AgNbO2S (Ima2)

This crystal was modelled from LiNbO2S (Cc; itself made from LiNbO3 by substitution) by replacing Li by Ag.

We optimised the atoms and lattice with plane-wave PBEsol in VASP, keeping the symmetry. We then ran the hybrid HSE06@PBE (GPAW) on the result. For comparison we relaxed it with the machine-learned potential SevenNet-l3i5.

Computing times, on virtual CPUs of a shared server
Method | k-points | One run
PBEsol (VASP) | 6×6×5 | not given
r2SCAN (VASP) | 6×6×5 | not given
HSE06@PBE (GPAW) | 3×3×3 | 3.2 min on 8 CPUs
SevenNet-l3i5 | n/a | under 1 s on 1 CPU
One run is the wall time to compute the 10-atom cell from scratch, at fixed geometry with those k-points, plus any analysis of its bands, orbitals and charges, which differs between methods.

The cell's proportions changed by 40% as it relaxed. The HSE06@PBE k-mesh misses a band edge, which was reached by a step of 0.33 eV along the PBEsol bands. The formation energy's elemental references include the S8 molecule.

The crystal is orthorhombic (Ima2). Its primitive cell in fractional coordinates:
a, b, c = 5.863, 5.863, 5.701 Å; α, β, γ = 119.09°, 119.09°, 76.14°
Ag 0.2556 0.7556 0.2712
Ag 0.7556 0.2556 0.7712
O 0.2556 0.7556 0.6948
O 0.2775 0.2338 0.7208
O 0.7556 0.2556 0.1948
O 0.2338 0.2775 0.2208
S 0.8417 0.6696 0.8504
S 0.6696 0.8417 0.3504
Nb 0.4468 0.0645 0.0475
Nb 0.0645 0.4468 0.5475

Property | Method and value
Band gap (eV) | PBEsol gives 1.07, HSE06@PBE gives 2.38
Formation energy (eV/atom) | PBEsol gives −1.508, SevenNet-l3i5 gives −1.374
Volume per atom (Å³) | PBEsol gives 14.97, SevenNet-l3i5 gives 16.78
Bulk modulus (GPa) | SevenNet-l3i5 gives 58
Harmonic-mean electron mass (m_e) | PBEsol gives 1.569

In PBEsol the gap is direct; the valence edge is mainly S p and Ag d; the conduction edge is mainly Nb d.

At 0 K, SevenNet-l3i5 finds a vibration that is very soft or unstable.